Relaxed structures: ScAl3N4

Biaxial strain was applied to ScAl3N4 in the (100) plane. Positive strain is tensile. Indices refer to the conventional cell of the ordered crystal (Cm). On the hexagonal axes of the simpler crystal in which Al and Sc aren't told apart, (100) is of the type {0001}. The atoms and the rest of the lattice relaxed, so that the only stress is the imposed one.

ScAl3N4 (Cm), relaxed in r2SCAN (VASP):
{"group": "Cm", "cell": {"a": 20.938, "b": 3.203, "c": 5.608, "beta": 105.32}, "sites": [["Al", "2a", 0.1242, 0.5, 0.2816], ["Al", "2a", 0.1247, 0, 0.8017], ["Al", "2a", 0.2524, 0.5, 0.0867], ["Al", "2a", 0.3748, 0, 0.0446], ["Al", "2a", 0.3763, 0.5, 0.5382], ["Al", "2a", 0.499, 0, 0.8335], ["N", "2a", 0.0305, 0, 0.7231], ["N", "2a", 0.0325, 0.5, 0.1711], ["N", "2a", 0.1449, 0, 0.4812], ["N", "2a", 0.1568, 0.5, 0.9902], ["N", "2a", 0.2808, 0, 0.9657], ["N", "2a", 0.283, 0.5, 0.4302], ["N", "2a", 0.4012, 0.5, 0.2329], ["N", "2a", 0.4029, 0, 0.7366], ["Sc", "2a", 0.0056, 0, 0.3386], ["Sc", "2a", 0.2504, 0, 0.5842]]}

ScAl3N4 (Cm), -1% biaxial strain in the (100) plane, relaxed in r2SCAN (VASP):
{"group": "Cm", "cell": {"a": 21.103, "b": 3.171, "c": 5.552, "beta": 105.03}, "sites": [["Al", "2a", 0.1238, 0.5, 0.282], ["Al", "2a", 0.1245, 0, 0.8011], ["Al", "2a", 0.2521, 0.5, 0.0865], ["Al", "2a", 0.3743, 0, 0.043], ["Al", "2a", 0.376, 0.5, 0.5384], ["Al", "2a", 0.4989, 0, 0.8334], ["N", "2a", 0.0312, 0, 0.7233], ["N", "2a", 0.0331, 0.5, 0.1722], ["N", "2a", 0.1453, 0, 0.4818], ["N", "2a", 0.1572, 0.5, 0.9912], ["N", "2a", 0.2812, 0, 0.9652], ["N", "2a", 0.2838, 0.5, 0.4317], ["N", "2a", 0.4011, 0.5, 0.2324], ["N", "2a", 0.4038, 0, 0.7373], ["Sc", "2a", 0.0043, 0, 0.3376], ["Sc", "2a", 0.2494, 0, 0.583]]}

ScAl3N4 (Cm), -1% biaxial strain in the (100) plane, relaxed in PBE (VASP):
{"group": "Cm", "cell": {"a": 21.259, "b": 3.191, "c": 5.583, "beta": 105.02}, "sites": [["Al", "2a", 0.001, 0.5, 0.1666], ["Al", "2a", 0.1241, 0, 0.4614], ["Al", "2a", 0.1258, 0.5, 0.9572], ["Al", "2a", 0.2479, 0, 0.9137], ["Al", "2a", 0.3755, 0.5, 0.1991], ["Al", "2a", 0.3761, 0, 0.7175], ["N", "2a", 0.0961, 0.5, 0.2626], ["N", "2a", 0.0988, 0, 0.7675], ["N", "2a", 0.2164, 0, 0.5675], ["N", "2a", 0.2188, 0.5, 0.036], ["N", "2a", 0.3428, 0, 0.0088], ["N", "2a", 0.3542, 0.5, 0.5177], ["N", "2a", 0.4671, 0, 0.8263], ["N", "2a", 0.4688, 0.5, 0.2779], ["Sc", "2a", 0.2507, 0.5, 0.4174], ["Sc", "2a", 0.4961, 0.5, 0.6629]]}

ScAl3N4 (Cm), +1% biaxial strain in the (100) plane, relaxed in r2SCAN (VASP):
{"group": "Cm", "cell": {"a": 20.758, "b": 3.235, "c": 5.665, "beta": 105.63}, "sites": [["Al", "2a", 0.1248, 0.5, 0.2813], ["Al", "2a", 0.125, 0, 0.8023], ["Al", "2a", 0.2526, 0.5, 0.0868], ["Al", "2a", 0.3753, 0, 0.0462], ["Al", "2a", 0.3765, 0.5, 0.5379], ["Al", "2a", 0.499, 0, 0.8337], ["N", "2a", 0.0298, 0, 0.7228], ["N", "2a", 0.0319, 0.5, 0.1699], ["N", "2a", 0.1447, 0, 0.4808], ["N", "2a", 0.1562, 0.5, 0.9892], ["N", "2a", 0.2804, 0, 0.9661], ["N", "2a", 0.2822, 0.5, 0.4286], ["N", "2a", 0.4013, 0.5, 0.2333], ["N", "2a", 0.4019, 0, 0.7358], ["Sc", "2a", 0.0069, 0, 0.3397], ["Sc", "2a", 0.2516, 0, 0.5857]]}

ScAl3N4 (Cm), +1% biaxial strain in the (100) plane, relaxed in PBE (VASP):
{"group": "Cm", "cell": {"a": 20.919, "b": 3.256, "c": 5.696, "beta": 105.61}, "sites": [["Al", "2a", 0.0008, 0.5, 0.1662], ["Al", "2a", 0.1235, 0, 0.4617], ["Al", "2a", 0.1248, 0.5, 0.9543], ["Al", "2a", 0.2474, 0, 0.9131], ["Al", "2a", 0.375, 0.5, 0.198], ["Al", "2a", 0.3752, 0, 0.7181], ["N", "2a", 0.0978, 0.5, 0.264], ["N", "2a", 0.0987, 0, 0.7667], ["N", "2a", 0.2179, 0, 0.5702], ["N", "2a", 0.2197, 0.5, 0.0352], ["N", "2a", 0.3437, 0, 0.0107], ["N", "2a", 0.3548, 0.5, 0.5187], ["N", "2a", 0.4682, 0, 0.8286], ["N", "2a", 0.4701, 0.5, 0.2785], ["Sc", "2a", 0.2487, 0.5, 0.4149], ["Sc", "2a", 0.4937, 0.5, 0.661]]}

ScAl3N4 (Cm), +2% biaxial strain in the (100) plane, relaxed in r2SCAN (VASP):
{"group": "Cm", "cell": {"a": 20.564, "b": 3.267, "c": 5.721, "beta": 105.96}, "sites": [["Al", "2a", 0.0009, 0.5, 0.1661], ["Al", "2a", 0.1231, 0, 0.4623], ["Al", "2a", 0.1242, 0.5, 0.9523], ["Al", "2a", 0.2471, 0, 0.913], ["Al", "2a", 0.3746, 0, 0.7188], ["Al", "2a", 0.3747, 0.5, 0.1969], ["N", "2a", 0.0988, 0, 0.7664], ["N", "2a", 0.0991, 0.5, 0.2652], ["N", "2a", 0.2186, 0, 0.5729], ["N", "2a", 0.2201, 0.5, 0.0336], ["N", "2a", 0.3443, 0, 0.0118], ["N", "2a", 0.3557, 0.5, 0.5197], ["N", "2a", 0.4688, 0, 0.8311], ["N", "2a", 0.471, 0.5, 0.2777], ["Sc", "2a", 0.2471, 0.5, 0.4129], ["Sc", "2a", 0.4919, 0.5, 0.6593]]}

ScAl3N4 (Cm), +2% biaxial strain in the (100) plane, relaxed in PBE (VASP):
{"group": "Cm", "cell": {"a": 20.725, "b": 3.288, "c": 5.752, "beta": 105.94}, "sites": [["Al", "2a", 0.1254, 0.5, 0.2817], ["Al", "2a", 0.1254, 0, 0.8028], ["Al", "2a", 0.253, 0.5, 0.0872], ["Al", "2a", 0.3757, 0, 0.0471], ["Al", "2a", 0.3768, 0.5, 0.5381], ["Al", "2a", 0.4993, 0, 0.8341], ["N", "2a", 0.0291, 0, 0.721], ["N", "2a", 0.0311, 0.5, 0.1704], ["N", "2a", 0.1448, 0, 0.4807], ["N", "2a", 0.1557, 0.5, 0.9884], ["N", "2a", 0.2798, 0, 0.965], ["N", "2a", 0.2812, 0.5, 0.4283], ["N", "2a", 0.4012, 0.5, 0.2336], ["N", "2a", 0.4013, 0, 0.7351], ["Sc", "2a", 0.0076, 0, 0.34], ["Sc", "2a", 0.2525, 0, 0.5864]]}

ScAl3N4 (Cm), +2% biaxial strain in the (100) plane, other dimensions held, relaxed in r2SCAN (VASP):
{"group": "Cm", "cell": {"a": 20.964, "b": 3.267, "c": 5.721, "beta": 105.6}, "sites": [["Al", "2a", 0.0008, 0.5, 0.1655], ["Al", "2a", 0.1236, 0, 0.4622], ["Al", "2a", 0.125, 0.5, 0.9539], ["Al", "2a", 0.2474, 0, 0.9128], ["Al", "2a", 0.3751, 0.5, 0.1979], ["Al", "2a", 0.3755, 0, 0.7189], ["N", "2a", 0.0977, 0.5, 0.2641], ["N", "2a", 0.0987, 0, 0.7667], ["N", "2a", 0.2177, 0, 0.5711], ["N", "2a", 0.2196, 0.5, 0.0342], ["N", "2a", 0.3437, 0, 0.0105], ["N", "2a", 0.3551, 0.5, 0.5195], ["N", "2a", 0.4681, 0, 0.8294], ["N", "2a", 0.47, 0.5, 0.2775], ["Sc", "2a", 0.2484, 0.5, 0.4148], ["Sc", "2a", 0.4934, 0.5, 0.6609]]}

ScAl3N4 (Cm), +2% biaxial strain in the (100) plane, other dimensions held, relaxed in PBE (VASP):
{"group": "Cm", "cell": {"a": 21.124, "b": 3.288, "c": 5.752, "beta": 105.6}, "sites": [["Al", "2a", 0.1246, 0.5, 0.2817], ["Al", "2a", 0.1249, 0, 0.8018], ["Al", "2a", 0.2526, 0.5, 0.0872], ["Al", "2a", 0.3749, 0, 0.0458], ["Al", "2a", 0.3764, 0.5, 0.5381], ["Al", "2a", 0.4994, 0, 0.8345], ["N", "2a", 0.03, 0, 0.7211], ["N", "2a", 0.0318, 0.5, 0.172], ["N", "2a", 0.1455, 0, 0.481], ["N", "2a", 0.1563, 0.5, 0.9895], ["N", "2a", 0.2803, 0, 0.9646], ["N", "2a", 0.2822, 0.5, 0.43], ["N", "2a", 0.4013, 0.5, 0.2334], ["N", "2a", 0.4025, 0, 0.7361], ["Sc", "2a", 0.0061, 0, 0.3384], ["Sc", "2a", 0.2514, 0, 0.5847]]}
